Relaxed structures: CaHfAs2

One point defect at a time was put into strained CaHfAs2: Ca vacancy; Hf vacancy; O interstitial. The perfect cell has 28 atoms. Its lattice was held, and the atoms relaxed.

CaHfAs2 (R-3m), under -0.5% of biaxial strain in the (0001) plane ({111} on the underlying cubic axes), relaxed in PBEsol (VASP):
{"group": "R-3m", "cell": {"a": 3.868, "c": 20.261}, "sites": [["As", "6c", 0, 0, 0.2418], ["Ca", "3a", 0, 0, 0], ["Hf", "3b", 0, 0, 0.5]]}

A neutral Ca vacancy in CaHfAs2 (R-3m), under -0.5% of biaxial strain in the (0001) plane ({111} on the underlying cubic axes), 28-atom cell, relaxed in PBEsol (VASP):
{"group": "R-3", "cell": {"a": 10.234, "c": 20.261}, "sites": [["As", "6c", 0, 0, 0.2432], ["As", "18f", 0.0442, 0.8152, 0.9078], ["As", "18f", 0.0487, 0.8107, 0.4247], ["Ca", "18f", 0.0527, 0.8077, 0.6667], ["Hf", "3b", 0, 0, 0.5], ["Hf", "18f", 0.0447, 0.8071, 0.1673]]}

A neutral Hf vacancy in CaHfAs2 (R-3m), under -0.5% of biaxial strain in the (0001) plane ({111} on the underlying cubic axes), 28-atom cell, relaxed in PBEsol (VASP):
{"group": "R-3", "cell": {"a": 10.234, "c": 20.261}, "sites": [["As", "6c", 0, 0, 0.2579], ["As", "18f", 0.0474, 0.8087, 0.9282], ["As", "18f", 0.0497, 0.8097, 0.4085], ["Ca", "3b", 0, 0, 0.5], ["Ca", "18f", 0.0475, 0.8116, 0.1646], ["Hf", "18f", 0.0503, 0.8105, 0.6665]]}

A neutral O interstitial in CaHfAs2 (R-3m), under -0.5% of biaxial strain in the (0001) plane ({111} on the underlying cubic axes), 28-atom cell, relaxed in PBEsol (VASP):
{"group": "R3", "cell": {"a": 10.234, "c": 20.261}, "sites": [["As", "3a", 0, 0, 0.2319], ["As", "3a", 0, 0, 0.7661], ["As", "9b", 0.0473, 0.8098, 0.8988], ["As", "9b", 0.0502, 0.8096, 0.4148], ["As", "9b", 0.1416, 0.4288, 0.7481], ["As", "9b", 0.1494, 0.4264, 0.2318], ["Ca", "3a", 0, 0, 0.9903], ["Ca", "9b", 0.0505, 0.8161, 0.6576], ["Ca", "9b", 0.1446, 0.4292, 0.99], ["Hf", "3a", 0, 0, 0.4888], ["Hf", "9b", 0.0444, 0.808, 0.1565], ["Hf", "9b", 0.1312, 0.4147, 0.4946], ["O", "3a", 0, 0, 0.6752]]}
